Relaxed structures: ScRhAu2

A uniaxial stress strained ScRhAu2 along [110]. Positive strain is tensile. The atoms and the rest of the lattice relaxed, so that the only stress is the imposed one.

ScRhAu2 (P4/mmm), relaxed in MS2 (VASP):
{"group": "P4/mmm", "cell": {"a": 3.937, "c": 4.195}, "sites": [["Au", "2e", 0, 0.5, 0.5], ["Rh", "1c", 0.5, 0.5, 0], ["Sc", "1a", 0, 0, 0]]}

ScRhAu2 (P4/mmm), relaxed in mBEEF (VASP):
{"group": "P4/mmm", "cell": {"a": 3.928, "c": 4.199}, "sites": [["Au", "2e", 0, 0.5, 0.5], ["Rh", "1c", 0.5, 0.5, 0], ["Sc", "1a", 0, 0, 0]]}

ScRhAu2 (P4/mmm), relaxed in AM05 (SIESTA):
{"group": "P4/mmm", "cell": {"a": 3.93, "c": 4.189}, "sites": [["Au", "2e", 0, 0.5, 0.5], ["Rh", "1c", 0.5, 0.5, 0], ["Sc", "1a", 0, 0, 0]]}

ScRhAu2 (P4/mmm), -3% uniaxial strain along [110], relaxed in r2SCAN (our DFT code):
{"group": "Cmmm", "cell": {"a": 5.427, "b": 5.673, "c": 4.261}, "sites": [["Au", "4f", 0.25, 0.25, 0.5], ["Rh", "2b", 0, 0.5, 0], ["Sc", "2a", 0, 0, 0]]}

ScRhAu2 (P4/mmm), -3% uniaxial strain along [110], relaxed in PBEsol (our DFT code):
{"group": "Cmmm", "cell": {"a": 5.388, "b": 5.613, "c": 4.23}, "sites": [["Au", "4f", 0.25, 0.25, 0.5], ["Rh", "2b", 0, 0.5, 0], ["Sc", "2a", 0, 0, 0]]}

ScRhAu2 (P4/mmm), -3% uniaxial strain along [110], relaxed in LDA (VASP):
{"group": "Cmmm", "cell": {"a": 5.347, "b": 5.568, "c": 4.202}, "sites": [["Au", "4f", 0.25, 0.25, 0.5], ["Rh", "2b", 0, 0.5, 0], ["Sc", "2a", 0, 0, 0]]}

ScRhAu2 (P4/mmm), -3% uniaxial strain along [110], relaxed in MS2 (VASP):
{"group": "Cmmm", "cell": {"a": 5.401, "b": 5.632, "c": 4.235}, "sites": [["Au", "4f", 0.25, 0.25, 0.5], ["Rh", "2b", 0, 0.5, 0], ["Sc", "2a", 0, 0, 0]]}

ScRhAu2 (P4/mmm), -3% uniaxial strain along [110], relaxed in mBEEF (VASP):
{"group": "Cmmm", "cell": {"a": 5.389, "b": 5.627, "c": 4.235}, "sites": [["Au", "4f", 0.25, 0.25, 0.5], ["Rh", "2b", 0, 0.5, 0], ["Sc", "2a", 0, 0, 0]]}

ScRhAu2 (P4/mmm), -3% uniaxial strain along [110], relaxed in HSE06 (our DFT code):
{"group": "Cmmm", "cell": {"a": 5.401, "b": 5.63, "c": 4.302}, "sites": [["Au", "4f", 0.25, 0.25, 0.5], ["Rh", "2b", 0, 0.5, 0], ["Sc", "2a", 0, 0, 0]]}

ScRhAu2 (P4/mmm), -3% uniaxial strain along [110], relaxed in AM05 (SIESTA):
{"group": "Cmmm", "cell": {"a": 5.391, "b": 5.608, "c": 4.237}, "sites": [["Au", "4f", 0.25, 0.25, 0.5], ["Rh", "2b", 0, 0.5, 0], ["Sc", "2a", 0, 0, 0]]}

ScRhAu2 (P4/mmm), -1.5% uniaxial strain along [110], relaxed in r2SCAN (our DFT code):
{"group": "Cmmm", "cell": {"a": 5.511, "b": 5.642, "c": 4.24}, "sites": [["Au", "4f", 0.25, 0.25, 0.5], ["Rh", "2b", 0, 0.5, 0], ["Sc", "2a", 0, 0, 0]]}

ScRhAu2 (P4/mmm), -1.5% uniaxial strain along [110], relaxed in PBEsol (our DFT code):
{"group": "Cmmm", "cell": {"a": 5.471, "b": 5.591, "c": 4.207}, "sites": [["Au", "4f", 0.25, 0.25, 0.5], ["Rh", "2b", 0, 0.5, 0], ["Sc", "2a", 0, 0, 0]]}

ScRhAu2 (P4/mmm), -1.5% uniaxial strain along [110], relaxed in LDA (VASP):
{"group": "Cmmm", "cell": {"a": 5.43, "b": 5.548, "c": 4.177}, "sites": [["Au", "4f", 0.25, 0.25, 0.5], ["Rh", "2b", 0, 0.5, 0], ["Sc", "2a", 0, 0, 0]]}

ScRhAu2 (P4/mmm), -1.5% uniaxial strain along [110], relaxed in MS2 (VASP):
{"group": "Cmmm", "cell": {"a": 5.485, "b": 5.606, "c": 4.213}, "sites": [["Au", "4f", 0.25, 0.25, 0.5], ["Rh", "2b", 0, 0.5, 0], ["Sc", "2a", 0, 0, 0]]}

ScRhAu2 (P4/mmm), -1.5% uniaxial strain along [110], relaxed in mBEEF (VASP):
{"group": "Cmmm", "cell": {"a": 5.472, "b": 5.596, "c": 4.216}, "sites": [["Au", "4f", 0.25, 0.25, 0.5], ["Rh", "2b", 0, 0.5, 0], ["Sc", "2a", 0, 0, 0]]}

ScRhAu2 (P4/mmm), -1.5% uniaxial strain along [110], relaxed in HSE06 (our DFT code):
{"group": "Cmmm", "cell": {"a": 5.484, "b": 5.605, "c": 4.281}, "sites": [["Au", "4f", 0.25, 0.25, 0.5], ["Rh", "2b", 0, 0.5, 0], ["Sc", "2a", 0, 0, 0]]}

ScRhAu2 (P4/mmm), -1.5% uniaxial strain along [110], relaxed in AM05 (SIESTA):
{"group": "Cmmm", "cell": {"a": 5.475, "b": 5.588, "c": 4.212}, "sites": [["Au", "4f", 0.25, 0.25, 0.5], ["Rh", "2b", 0, 0.5, 0], ["Sc", "2a", 0, 0, 0]]}

ScRhAu2 (P4/mmm), +1.5% uniaxial strain along [110], relaxed in r2SCAN (our DFT code):
{"group": "Cmmm", "cell": {"a": 5.552, "b": 5.679, "c": 4.209}, "sites": [["Au", "4f", 0.25, 0.25, 0.5], ["Rh", "2b", 0, 0.5, 0], ["Sc", "2a", 0, 0, 0]]}

ScRhAu2 (P4/mmm), +1.5% uniaxial strain along [110], relaxed in PBEsol (our DFT code):
{"group": "Cmmm", "cell": {"a": 5.52, "b": 5.638, "c": 4.168}, "sites": [["Au", "4f", 0.25, 0.25, 0.5], ["Rh", "2b", 0, 0.5, 0], ["Sc", "2a", 0, 0, 0]]}

ScRhAu2 (P4/mmm), +1.5% uniaxial strain along [110], relaxed in LDA (VASP):
{"group": "Cmmm", "cell": {"a": 5.481, "b": 5.596, "c": 4.137}, "sites": [["Au", "4f", 0.25, 0.25, 0.5], ["Rh", "2b", 0, 0.5, 0], ["Sc", "2a", 0, 0, 0]]}

ScRhAu2 (P4/mmm), +1.5% uniaxial strain along [110], relaxed in MS2 (VASP):
{"group": "Cmmm", "cell": {"a": 5.537, "b": 5.652, "c": 4.176}, "sites": [["Au", "4f", 0.25, 0.25, 0.5], ["Rh", "2b", 0, 0.5, 0], ["Sc", "2a", 0, 0, 0]]}

ScRhAu2 (P4/mmm), +1.5% uniaxial strain along [110], relaxed in mBEEF (VASP):
{"group": "Cmmm", "cell": {"a": 5.52, "b": 5.639, "c": 4.18}, "sites": [["Au", "4f", 0.25, 0.25, 0.5], ["Rh", "2b", 0, 0.5, 0], ["Sc", "2a", 0, 0, 0]]}

ScRhAu2 (P4/mmm), +1.5% uniaxial strain along [110], relaxed in HSE06 (our DFT code):
{"group": "Cmmm", "cell": {"a": 5.532, "b": 5.651, "c": 4.239}, "sites": [["Au", "4f", 0.25, 0.25, 0.5], ["Rh", "2b", 0, 0.5, 0], ["Sc", "2a", 0, 0, 0]]}

ScRhAu2 (P4/mmm), +1.5% uniaxial strain along [110], relaxed in AM05 (SIESTA):
{"group": "Cmmm", "cell": {"a": 5.531, "b": 5.641, "c": 4.165}, "sites": [["Au", "4f", 0.25, 0.25, 0.5], ["Rh", "2b", 0, 0.5, 0], ["Sc", "2a", 0, 0, 0]]}

ScRhAu2 (P4/mmm), +3% uniaxial strain along [110], relaxed in r2SCAN (our DFT code):
{"group": "Cmmm", "cell": {"a": 5.533, "b": 5.763, "c": 4.181}, "sites": [["Au", "4f", 0.25, 0.25, 0.5], ["Rh", "2b", 0, 0.5, 0], ["Sc", "2a", 0, 0, 0]]}

ScRhAu2 (P4/mmm), +3% uniaxial strain along [110], relaxed in PBEsol (our DFT code):
{"group": "Cmmm", "cell": {"a": 5.506, "b": 5.721, "c": 4.138}, "sites": [["Au", "4f", 0.25, 0.25, 0.5], ["Rh", "2b", 0, 0.5, 0], ["Sc", "2a", 0, 0, 0]]}

ScRhAu2 (P4/mmm), +3% uniaxial strain along [110], relaxed in LDA (VASP):
{"group": "Cmmm", "cell": {"a": 5.468, "b": 5.678, "c": 4.107}, "sites": [["Au", "4f", 0.25, 0.25, 0.5], ["Rh", "2b", 0, 0.5, 0], ["Sc", "2a", 0, 0, 0]]}

ScRhAu2 (P4/mmm), +3% uniaxial strain along [110], relaxed in MS2 (VASP):
{"group": "Cmmm", "cell": {"a": 5.522, "b": 5.735, "c": 4.146}, "sites": [["Au", "4f", 0.25, 0.25, 0.5], ["Rh", "2b", 0, 0.5, 0], ["Sc", "2a", 0, 0, 0]]}

ScRhAu2 (P4/mmm), +3% uniaxial strain along [110], relaxed in mBEEF (VASP):
{"group": "Cmmm", "cell": {"a": 5.502, "b": 5.722, "c": 4.157}, "sites": [["Au", "4f", 0.25, 0.25, 0.5], ["Rh", "2b", 0, 0.5, 0], ["Sc", "2a", 0, 0, 0]]}

ScRhAu2 (P4/mmm), +3% uniaxial strain along [110], relaxed in HSE06 (our DFT code):
{"group": "Cmmm", "cell": {"a": 5.522, "b": 5.735, "c": 4.2}, "sites": [["Au", "4f", 0.25, 0.25, 0.5], ["Rh", "2b", 0, 0.5, 0], ["Sc", "2a", 0, 0, 0]]}

ScRhAu2 (P4/mmm), +3% uniaxial strain along [110], relaxed in AM05 (SIESTA):
{"group": "Cmmm", "cell": {"a": 5.514, "b": 5.725, "c": 4.137}, "sites": [["Au", "4f", 0.25, 0.25, 0.5], ["Rh", "2b", 0, 0.5, 0], ["Sc", "2a", 0, 0, 0]]}

ScRhAu2 (P4/mmm), +3% uniaxial strain along [110], other dimensions held, relaxed in r2SCAN (our DFT code):
{"group": "Cmmm", "cell": {"a": 5.595, "b": 5.763, "c": 4.225}, "sites": [["Au", "4f", 0.25, 0.25, 0.5], ["Rh", "2b", 0, 0.5, 0], ["Sc", "2a", 0, 0, 0]]}

ScRhAu2 (P4/mmm), +3% uniaxial strain along [110], other dimensions held, relaxed in PBEsol (our DFT code):
{"group": "Cmmm", "cell": {"a": 5.554, "b": 5.721, "c": 4.188}, "sites": [["Au", "4f", 0.25, 0.25, 0.5], ["Rh", "2b", 0, 0.5, 0], ["Sc", "2a", 0, 0, 0]]}

ScRhAu2 (P4/mmm), +3% uniaxial strain along [110], other dimensions held, relaxed in LDA (VASP):
{"group": "Cmmm", "cell": {"a": 5.513, "b": 5.678, "c": 4.158}, "sites": [["Au", "4f", 0.25, 0.25, 0.5], ["Rh", "2b", 0, 0.5, 0], ["Sc", "2a", 0, 0, 0]]}

ScRhAu2 (P4/mmm), +3% uniaxial strain along [110], other dimensions held, relaxed in MS2 (VASP):
{"group": "Cmmm", "cell": {"a": 5.568, "b": 5.735, "c": 4.195}, "sites": [["Au", "4f", 0.25, 0.25, 0.5], ["Rh", "2b", 0, 0.5, 0], ["Sc", "2a", 0, 0, 0]]}

ScRhAu2 (P4/mmm), +3% uniaxial strain along [110], other dimensions held, relaxed in mBEEF (VASP):
{"group": "Cmmm", "cell": {"a": 5.556, "b": 5.722, "c": 4.199}, "sites": [["Au", "4f", 0.25, 0.25, 0.5], ["Rh", "2b", 0, 0.5, 0], ["Sc", "2a", 0, 0, 0]]}

ScRhAu2 (P4/mmm), +3% uniaxial strain along [110], other dimensions held, relaxed in HSE06 (our DFT code):
{"group": "Cmmm", "cell": {"a": 5.568, "b": 5.735, "c": 4.261}, "sites": [["Au", "4f", 0.25, 0.25, 0.5], ["Rh", "2b", 0, 0.5, 0], ["Sc", "2a", 0, 0, 0]]}

ScRhAu2 (P4/mmm), +3% uniaxial strain along [110], other dimensions held, relaxed in AM05 (SIESTA):
{"group": "Cmmm", "cell": {"a": 5.558, "b": 5.725, "c": 4.19}, "sites": [["Au", "4f", 0.25, 0.25, 0.5], ["Rh", "2b", 0, 0.5, 0], ["Sc", "2a", 0, 0, 0]]}
